Relaxed structures: Rb2CaMgSb2

One point defect at a time was put into Rb2CaMgSb2: Ca vacancy; Mg-on-Ca antisite; Sb vacancy. The perfect cell has 24 atoms. Its lattice was held, and the atoms relaxed.

Rb2CaMgSb2 (P-4m2), relaxed in r2SCAN+D3(BJ)-ATM:
{"group": "P-4m2", "cell": {"a": 5.086, "c": 8.499}, "sites": [["Ca", "1a", 0, 0, 0], ["Mg", "1b", 0.5, 0.5, 0], ["Rb", "2g", 0, 0.5, 0.3589], ["Sb", "2g", 0, 0.5, 0.8027]]}

A neutral Ca vacancy in Rb2CaMgSb2 (P-4m2), 24-atom cell, spin-polarized, relaxed in r2SCAN:
{"group": "I-4m2", "cell": {"a": 10.243, "c": 17.133}, "sites": [["Ca", "2a", 0, 0, 0], ["Ca", "4f", 0, 0.5, 0.5051], ["Mg", "8g", 0.2495, 0.2495, 0], ["Rb", "8i", 0, 0.2409, 0.6721], ["Rb", "8i", 0, 0.2471, 0.1793], ["Sb", "8i", 0, 0.2454, 0.4084], ["Sb", "8i", 0, 0.2478, 0.9002]]}

A neutral Ca vacancy in Rb2CaMgSb2 (P-4m2), 24-atom cell, spin-polarized, relaxed in PBEsol (doubtful):
{"group": "I-4m2", "cell": {"a": 10.123, "c": 16.948}, "sites": [["Ca", "2b", 0, 0, 0.5], ["Ca", "4f", 0, 0.5, 0.0059], ["Mg", "8g", 0.2486, 0.2486, 0.5], ["Rb", "8i", 0, 0.2402, 0.1711], ["Rb", "8i", 0, 0.2475, 0.6794], ["Sb", "8i", 0, 0.2453, 0.909], ["Sb", "8i", 0, 0.2471, 0.3983]]}

A neutral Ca vacancy in Rb2CaMgSb2 (P-4m2), 24-atom cell, spin-polarized, relaxed in r2SCAN+D3(BJ)-ATM:
{"group": "I-4m2", "cell": {"a": 10.173, "c": 16.998}, "sites": [["Ca", "2b", 0, 0, 0.5], ["Ca", "4f", 0, 0.5, 0.0048], ["Mg", "8g", 0.2497, 0.2497, 0.5], ["Rb", "8i", 0, 0.2416, 0.1729], ["Rb", "8i", 0, 0.2473, 0.6801], ["Sb", "8i", 0, 0.2442, 0.9079], ["Sb", "8i", 0, 0.2479, 0.3994]]}

A neutral Mg-on-Ca antisite in Rb2CaMgSb2 (P-4m2), 24-atom cell, relaxed in r2SCAN:
{"group": "I-4m2", "cell": {"a": 10.243, "c": 17.133}, "sites": [["Ca", "2b", 0, 0, 0.5], ["Ca", "4f", 0, 0.5, 0.5004], ["Mg", "2a", 0, 0, 0], ["Mg", "8g", 0.2482, 0.2482, 0], ["Rb", "8i", 0, 0.2477, 0.1764], ["Rb", "8i", 0, 0.2479, 0.6784], ["Sb", "8i", 0, 0.2405, 0.9066], ["Sb", "8i", 0, 0.2504, 0.4024]]}

A neutral Mg-on-Ca antisite in Rb2CaMgSb2 (P-4m2), 24-atom cell, relaxed in PBEsol:
{"group": "I-4m2", "cell": {"a": 10.123, "c": 16.948}, "sites": [["Ca", "2b", 0, 0, 0.5], ["Ca", "4f", 0, 0.5, 0.5004], ["Mg", "2a", 0, 0, 0], ["Mg", "8g", 0.2486, 0.2486, 0], ["Rb", "8i", 0, 0.2476, 0.1759], ["Rb", "8i", 0, 0.248, 0.678], ["Sb", "8i", 0, 0.241, 0.9049], ["Sb", "8i", 0, 0.2504, 0.401]]}

A neutral Mg-on-Ca antisite in Rb2CaMgSb2 (P-4m2), 24-atom cell, relaxed in r2SCAN+D3(BJ)-ATM:
{"group": "I-4m2", "cell": {"a": 10.173, "c": 16.998}, "sites": [["Ca", "2b", 0, 0, 0.5], ["Ca", "4f", 0, 0.5, 0.5005], ["Mg", "2a", 0, 0, 0], ["Mg", "8g", 0.2482, 0.2482, 0], ["Rb", "8i", 0, 0.2479, 0.1771], ["Rb", "8i", 0, 0.2483, 0.6791], ["Sb", "8i", 0, 0.2404, 0.9056], ["Sb", "8i", 0, 0.2505, 0.4015]]}

A neutral Sb vacancy in Rb2CaMgSb2 (P-4m2), 24-atom cell, spin-polarized, relaxed in r2SCAN:
23
Lattice="0 10.2433 0 -10.2433 0 0 5.1216 5.1216 8.5663" pbc="T T T"
Mg -7.647 2.561 0.044
Mg -2.596 2.561 0.044
Ca 0 5.116 0.043
Ca 0 10.249 0.043
Sb -7.657 5.104 1.685
Sb -2.586 5.104 1.685
Sb -7.657 10.26 1.685
Sb -2.586 10.26 1.685
Rb -5.122 2.561 2.991
Rb -5.122 7.682 3.041
Rb 0 2.561 3.097
Rb 0 7.682 3.101
Rb -2.689 5.172 5.494
Rb 2.689 5.172 5.494
Rb -2.689 10.193 5.494
Rb 2.689 10.193 5.494
Sb -5.122 7.682 6.925
Sb 0 7.682 6.942
Sb -5.122 12.804 6.895
Ca 0 10.453 8.48
Mg -2.618 12.804 8.544
Mg 2.618 12.804 8.544
Ca 0 15.155 8.48

A neutral Sb vacancy in Rb2CaMgSb2 (P-4m2), 24-atom cell, spin-polarized, relaxed in PBEsol:
23
Lattice="0 10.1232 0 -10.1232 0 0 5.0616 5.0616 8.4738" pbc="T T T"
Mg -7.563 2.531 0.04
Mg -2.56 2.531 0.04
Ca 0 5.059 0.042
Ca 0 10.126 0.042
Sb -7.566 5.047 1.688
Sb -2.557 5.047 1.688
Sb -7.566 10.138 1.688
Sb -2.557 10.138 1.688
Rb -5.062 2.531 2.951
Rb -5.062 7.592 3.003
Rb 0 2.531 3.052
Rb 0 7.592 3.06
Rb -2.654 5.107 5.44
Rb 2.654 5.107 5.44
Rb -2.654 10.078 5.44
Rb 2.654 10.078 5.44
Sb -5.062 7.592 6.829
Sb 0 7.592 6.844
Sb -5.062 12.654 6.795
Ca 0 10.321 8.39
Ca 0 14.987 8.39
Mg -2.575 12.654 8.451
Mg 2.575 12.654 8.451

A neutral Sb vacancy in Rb2CaMgSb2 (P-4m2), 24-atom cell, spin-polarized, relaxed in r2SCAN+D3(BJ)-ATM:
23
Lattice="0 10.1727 0 -10.1727 0 0 5.0863 5.0863 8.4992" pbc="T T T"
Mg -7.594 2.543 0.042
Mg -2.579 2.543 0.042
Ca 0 5.078 0.043
Ca 0 10.18 0.043
Sb -7.602 5.07 1.683
Sb -2.57 5.07 1.683
Sb -7.602 10.189 1.683
Sb -2.57 10.189 1.683
Rb -5.086 2.543 2.975
Rb -5.086 7.629 3.03
Rb 0 2.543 3.109
Rb 0 7.629 3.083
Rb -2.664 5.133 5.443
Rb 2.664 5.133 5.443
Rb -2.664 10.126 5.443
Rb 2.664 10.126 5.443
Sb -5.086 12.716 6.824
Sb -5.086 7.629 6.853
Sb 0 7.629 6.873
Ca 0 10.393 8.4
Ca 0 15.038 8.4
Mg -2.602 12.716 8.478
Mg 2.602 12.716 8.478
